Tm4CrGa6Sn6 (Im-3m)

The starting structure is that of Er4FeGa12 (Im-3m), with Er replaced by Tm, Fe replaced by Cr, and the Ga on one of its sites replaced by Sn.

VASP relaxed the atoms and the lattice in PBE, with PBE PAW potentials (Cr_pv, Ga_d, Sn_d, Tm_3), a 520 eV cutoff, Gaussian smearing of 0.1 eV and 4×4×4 k-points along the computed cell's own vectors. The spins are collinear and spin–orbit coupling is left out, so no moment has an orbital part. An atom's moment is the part within a sphere round it, so the atoms' moments needn't add up to the cell's. In a test, such moments on V to Ni lay typically 0.2 to 0.4 μB from measured ordered moments.

Computing times, on virtual CPUs of a shared Intel Xeon server
Method | k-points | Work | Runs | Total CPU time
PBE (VASP) | 4×4×4 | 1 cell of 17 atoms, relaxed | 2 | 34 min
A total includes any relaxation, mostly from another method's geometry, and further runs for band edges, spin states, other properties or references, whose cells and meshes can differ.

The 4f electrons of Tm are frozen in the core, as in Tm³⁺, so no computed moment includes theirs. By Hund's rules the free ion has 7 μB, from spin and orbit together, and a crystal's field can lower that. The PBE formation energy is against the pure elements, each relaxed by the same method, and has no fitted corrections. In a test on known compounds, such values lay typically 0.05 eV per atom from measured enthalpies, and over 0.18 in one case of ten. It doesn't show whether the crystal is stable against other compounds.

The crystal is cubic (Im-3m). Its 17-atom cell in extended XYZ format, in Å:
17
Lattice="-4.5236 4.5236 4.5236 4.5236 -4.5236 4.5236 4.5236 4.5236 -4.5236" pbc="T T T"
Cr 0 0 0
Ga 2.262 0 4.524
Ga 0 2.262 4.524
Ga 2.262 4.524 0
Ga 4.524 2.262 0
Ga 4.524 0 2.262
Ga 0 4.524 2.262
Sn 2.66 0 0
Sn 0 2.66 0
Sn 6.387 0 0
Sn 0 6.387 0
Sn 0 0 2.66
Sn 0 0 6.387
Tm 2.262 2.262 2.262
Tm -2.262 2.262 2.262
Tm 2.262 2.262 -2.262
Tm 2.262 -2.262 2.262

Spin moments in μB, without the 4f electrons of Tm, in the same order of atoms:
PBE: 1.98 −0.01 −0.01 −0.01 −0.01 −0.01 −0.01 −0.03 −0.03 −0.03 −0.03 −0.03 −0.03 −0.04 −0.04 −0.04 −0.04

Property | Method and value
Net spin moment of the 17-atom cell, without the 4f electrons of Tm | PBE gives 1.60 μB
Formation energy | PBE gives −0.341 eV/atom
Volume | PBE gives 21.78 Å³ per atom

In PBE the state given has parallel spins, and no gap or one of under 0.1 eV. Its spins started with sizes of 3 μB on Cr. The crystal was relaxed from a start with parallel spins. No other order was tried, so the true one is left open. The relaxation kept the symmetry of the atoms and their starting spins. Any distortions of under 0.02 Å were then averaged out.